Relaxed structures: PAsO4

Biaxial strain was applied to PAsO4 in the (100) plane. Positive strain is tensile. The atoms and the rest of the lattice relaxed, so that the only stress is the imposed one.

PAsO4 (Pnma), relaxed in LDA (CP2K):
{"group": "Pnma", "cell": {"a": 8.034, "b": 5.118, "c": 6.723}, "sites": [["As", "4c", 0.2344, 0.75, 0.2635], ["O", "4c", 0.0949, 0.75, 0.9407], ["O", "4c", 0.2307, 0.25, 0.0414], ["O", "8d", 0.0796, 0.0074, 0.3084], ["P", "4c", 0.0674, 0.25, 0.166]]}

PAsO4 (Pnma), -1% biaxial strain in the (100) plane, relaxed in r2SCAN+D3(BJ) (VASP):
{"group": "Pnma", "cell": {"a": 8.376, "b": 4.984, "c": 7.045}, "sites": [["As", "4c", 0.2489, 0.25, 0.7984], ["O", "4c", 0.0797, 0.75, 0.9148], ["O", "4c", 0.2293, 0.25, 0.0541], ["O", "8d", 0.097, 0.0031, 0.3157], ["P", "4c", 0.0767, 0.25, 0.1825]]}

PAsO4 (Pnma), -1% biaxial strain in the (100) plane, relaxed in rev-vdW-DF2 (VASP):
{"group": "Pnma", "cell": {"a": 8.385, "b": 5.047, "c": 7.026}, "sites": [["As", "4c", 0.2481, 0.75, 0.2923], ["O", "4c", 0.084, 0.75, 0.9202], ["O", "4c", 0.2293, 0.25, 0.054], ["O", "8d", 0.0912, 0.0035, 0.3158], ["P", "4c", 0.0731, 0.25, 0.1802]]}

PAsO4 (Pnma), -1% biaxial strain in the (100) plane, relaxed in LDA (CP2K):
{"group": "Pnma", "cell": {"a": 8.14, "b": 5.068, "c": 6.654}, "sites": [["As", "4c", 0.2345, 0.75, 0.2631], ["O", "4c", 0.0942, 0.75, 0.9379], ["O", "4c", 0.2277, 0.25, 0.0422], ["O", "8d", 0.0803, 0.0056, 0.3117], ["P", "4c", 0.0667, 0.25, 0.1683]]}

PAsO4 (Pnma), -2% biaxial strain in the (100) plane, relaxed in r2SCAN+D3(BJ) (VASP):
{"group": "Pnma", "cell": {"a": 8.459, "b": 4.933, "c": 6.973}, "sites": [["As", "4c", 0.2495, 0.25, 0.7964], ["O", "4c", 0.0802, 0.75, 0.9135], ["O", "4c", 0.2262, 0.25, 0.0538], ["O", "8d", 0.0967, 0.0019, 0.3182], ["P", "4c", 0.0753, 0.25, 0.1835]]}

PAsO4 (Pnma), -2% biaxial strain in the (100) plane, relaxed in rev-vdW-DF2 (VASP):
{"group": "Pnma", "cell": {"a": 8.473, "b": 4.996, "c": 6.955}, "sites": [["As", "4c", 0.2477, 0.75, 0.2904], ["O", "4c", 0.0842, 0.75, 0.9185], ["O", "4c", 0.2263, 0.25, 0.0538], ["O", "8d", 0.0912, 0.0022, 0.3184], ["P", "4c", 0.072, 0.25, 0.1814]]}

PAsO4 (Pnma), -2% biaxial strain in the (100) plane, relaxed in LDA (CP2K):
{"group": "Pnma", "cell": {"a": 8.249, "b": 5.017, "c": 6.587}, "sites": [["As", "4c", 0.2349, 0.75, 0.2624], ["O", "4c", 0.0933, 0.75, 0.935], ["O", "4c", 0.225, 0.25, 0.0428], ["O", "8d", 0.0814, 0.004, 0.3149], ["P", "4c", 0.0662, 0.25, 0.1704]]}

PAsO4 (Pnma), -3% biaxial strain in the (100) plane, relaxed in r2SCAN+D3(BJ) (VASP):
{"group": "Pnma", "cell": {"a": 8.551, "b": 4.883, "c": 6.902}, "sites": [["As", "4c", 0.2499, 0.25, 0.7944], ["O", "4c", 0.0804, 0.75, 0.9116], ["O", "4c", 0.2229, 0.25, 0.0534], ["O", "8d", 0.0968, 0.0007, 0.3209], ["P", "4c", 0.074, 0.25, 0.1847]]}

PAsO4 (Pnma), -3% biaxial strain in the (100) plane, relaxed in rev-vdW-DF2 (VASP):
{"group": "Pnma", "cell": {"a": 8.576, "b": 4.945, "c": 6.884}, "sites": [["As", "4c", 0.2476, 0.75, 0.2882], ["O", "4c", 0.084, 0.75, 0.9162], ["O", "4c", 0.2229, 0.25, 0.0532], ["O", "8d", 0.0919, 0.0009, 0.3211], ["P", "4c", 0.071, 0.25, 0.1828]]}

PAsO4 (Pnma), -3% biaxial strain in the (100) plane, relaxed in LDA (CP2K):
{"group": "Pnma", "cell": {"a": 8.376, "b": 4.966, "c": 6.52}, "sites": [["As", "4c", 0.2353, 0.75, 0.2607], ["O", "4c", 0.0921, 0.75, 0.932], ["O", "4c", 0.2218, 0.25, 0.0422], ["O", "8d", 0.0831, 0.0024, 0.3177], ["P", "4c", 0.0659, 0.25, 0.172]]}

PAsO4 (Pnma), -3% biaxial strain in the (100) plane, other dimensions held, relaxed in r2SCAN+D3(BJ) (VASP):
{"group": "Pnma", "cell": {"a": 8.304, "b": 4.883, "c": 6.902}, "sites": [["As", "4c", 0.2483, 0.75, 0.2971], ["O", "4c", 0.0848, 0.75, 0.9192], ["O", "4c", 0.2275, 0.25, 0.0573], ["O", "8d", 0.0905, 0.0011, 0.3206], ["P", "4c", 0.0715, 0.25, 0.1837]]}

PAsO4 (Pnma), -3% biaxial strain in the (100) plane, other dimensions held, relaxed in rev-vdW-DF2 (VASP):
{"group": "Pnma", "cell": {"a": 8.308, "b": 4.945, "c": 6.884}, "sites": [["As", "4c", 0.2459, 0.75, 0.2898], ["O", "4c", 0.0893, 0.75, 0.9241], ["O", "4c", 0.2275, 0.25, 0.0565], ["O", "8d", 0.0851, 0.0011, 0.3201], ["P", "4c", 0.0682, 0.25, 0.1812]]}

PAsO4 (Pnma), -3% biaxial strain in the (100) plane, other dimensions held, relaxed in LDA (CP2K):
{"group": "Pnma", "cell": {"a": 8.035, "b": 4.966, "c": 6.52}, "sites": [["As", "4c", 0.2347, 0.75, 0.2631], ["O", "4c", 0.0991, 0.75, 0.9391], ["O", "4c", 0.2273, 0.25, 0.0478], ["O", "8d", 0.075, 0.0021, 0.3173], ["P", "4c", 0.0627, 0.25, 0.1722]]}
